Relaxed structures: SrSn2Te3

Films of SrSn2Te3 were cut with (010) or (100) faces. Each has the bulk's composition, and bare surfaces. Indices refer to the conventional cell of the ordered crystal (Immm). On the cubic axes of the simpler crystal in which Sr and Sn aren't told apart, (010) is of the type {100} and (100) is of the type {110}. The in-plane lattice was held at the bulk's, and all atoms relaxed.

SrSn2Te3 (Immm), relaxed in HSE06:
{"group": "Immm", "cell": {"a": 4.589, "b": 6.469, "c": 13.831}, "sites": [["Sn", "4i", 0, 0, 0.3348], ["Sr", "2a", 0, 0, 0], ["Te", "2d", 0, 0.5, 0], ["Te", "4j", 0, 0.5, 0.3258]]}

The (010) surface of SrSn2Te3 (Immm), 9.6 Å film, relaxed in HSE06:
18
Lattice="13.8345 0 0 0 4.5882 0 0 0 19.3959" pbc="T T F"
Te 0 0 6.438
Te 4.51 0 6.504
Te 9.325 0 6.504
Sr 6.917 2.294 6.483
Sn 2.256 2.294 6.66
Sn 11.578 2.294 6.66
Sr 0 0 9.698
Sn 4.702 0 9.698
Sn 9.132 0 9.698
Te 2.417 2.294 9.698
Te 6.917 2.294 9.698
Te 11.418 2.294 9.698
Sn 2.256 2.294 12.736
Sn 11.578 2.294 12.736
Te 4.51 0 12.892
Te 9.325 0 12.892
Sr 6.917 2.294 12.913
Te 0 0 12.958

The (010) surface of SrSn2Te3 (Immm), 9.6 Å film, relaxed in PBEsol:
18
Lattice="13.6776 0 0 0 4.5339 0 0 0 19.3959" pbc="T T F"
Te 0 0 6.45
Te 4.454 0 6.536
Te 9.224 0 6.536
Sr 6.839 2.267 6.512
Sn 2.224 2.267 6.686
Sn 11.454 2.267 6.686
Sr 0 0 9.698
Sn 4.649 0 9.698
Sn 9.029 0 9.698
Te 2.392 2.267 9.698
Te 6.839 2.267 9.698
Te 11.286 2.267 9.698
Sn 2.224 2.267 12.71
Sn 11.454 2.267 12.71
Te 0 0 12.946
Te 4.454 0 12.86
Te 9.224 0 12.86
Sr 6.839 2.267 12.884

The (010) surface of SrSn2Te3 (Immm), 9.6 Å film, relaxed in r2SCAN:
18
Lattice="13.86 0 0 0 4.5993 0 0 0 19.3959" pbc="T T F"
Te 0 0 6.429
Te 4.521 0 6.496
Te 9.339 0 6.496
Sr 6.93 2.3 6.473
Sn 2.259 2.3 6.655
Sn 11.601 2.3 6.655
Sr 0 0 9.698
Sn 4.713 0 9.698
Sn 9.147 0 9.698
Te 2.417 2.3 9.698
Te 6.93 2.3 9.698
Te 11.443 2.3 9.698
Sn 2.259 2.3 12.741
Sn 11.601 2.3 12.741
Te 4.521 0 12.9
Te 9.339 0 12.9
Sr 6.93 2.3 12.923
Te 0 0 12.967

The (100) surface of SrSn2Te3 (Immm), 9.1 Å film, relaxed in HSE06:
24
Lattice="13.8345 0 0 0 6.4687 0 0 0 19.8008" pbc="T T F"
Te 6.917 0 6.301
Te 2.387 0 6.417
Te 11.447 0 6.417
Sr 6.917 3.234 6.457
Sn 2.243 3.234 6.722
Sn 11.592 3.234 6.722
Sn 4.609 0 8.32
Sn 9.226 0 8.32
Sr 0 0 8.646
Te 4.54 3.234 8.619
Te 9.295 3.234 8.619
Te 0 3.234 8.702
Te 6.917 0 11.099
Te 2.377 0 11.182
Te 11.457 0 11.182
Sr 6.917 3.234 11.155
Sn 2.308 3.234 11.481
Sn 11.526 3.234 11.481
Sn 4.675 0 13.079
Sn 9.16 0 13.079
Sr 0 0 13.344
Te 4.53 3.234 13.384
Te 9.305 3.234 13.384
Te 0 3.234 13.5

The (100) surface of SrSn2Te3 (Immm), 9.1 Å film, relaxed in PBEsol:
24
Lattice="13.6776 0 0 0 6.3958 0 0 0 19.8008" pbc="T T F"
Te 6.839 0 6.39
Te 2.348 0 6.452
Te 11.329 0 6.452
Sr 6.839 3.198 6.547
Sn 2.194 3.198 6.806
Sn 11.484 3.198 6.806
Sn 4.55 0 8.403
Sn 9.128 0 8.403
Sr 0 0 8.641
Te 4.484 3.198 8.703
Te 9.194 3.198 8.703
Te 0 3.198 8.857
Te 6.839 0 10.944
Te 2.355 0 11.098
Te 11.323 0 11.098
Sr 6.839 3.198 11.16
Sn 2.289 3.198 11.398
Sn 11.389 3.198 11.398
Sn 4.645 0 12.995
Sn 9.032 0 12.995
Sr 0 0 13.253
Te 4.491 3.198 13.349
Te 9.187 3.198 13.349
Te 0 3.198 13.41

The (100) surface of SrSn2Te3 (Immm), 9.1 Å film, relaxed in r2SCAN:
24
Lattice="13.86 0 0 0 6.4848 0 0 0 19.8008" pbc="T T F"
Te 6.93 0 6.272
Te 2.38 0 6.412
Te 11.48 0 6.412
Sr 6.93 3.242 6.433
Sn 2.238 3.242 6.718
Sn 11.622 3.242 6.718
Sn 4.619 0 8.298
Sn 9.241 0 8.298
Te 4.552 3.242 8.608
Te 9.308 3.242 8.608
Sr 0 0 8.66
Te 0 3.242 8.712
Te 6.93 0 11.089
Sr 6.93 3.242 11.14
Te 2.378 0 11.193
Te 11.482 0 11.193
Sn 2.311 3.242 11.503
Sn 11.549 3.242 11.503
Sn 4.692 0 13.083
Sn 9.168 0 13.083
Sr 0 0 13.368
Te 4.55 3.242 13.389
Te 9.31 3.242 13.389
Te 0 3.242 13.529
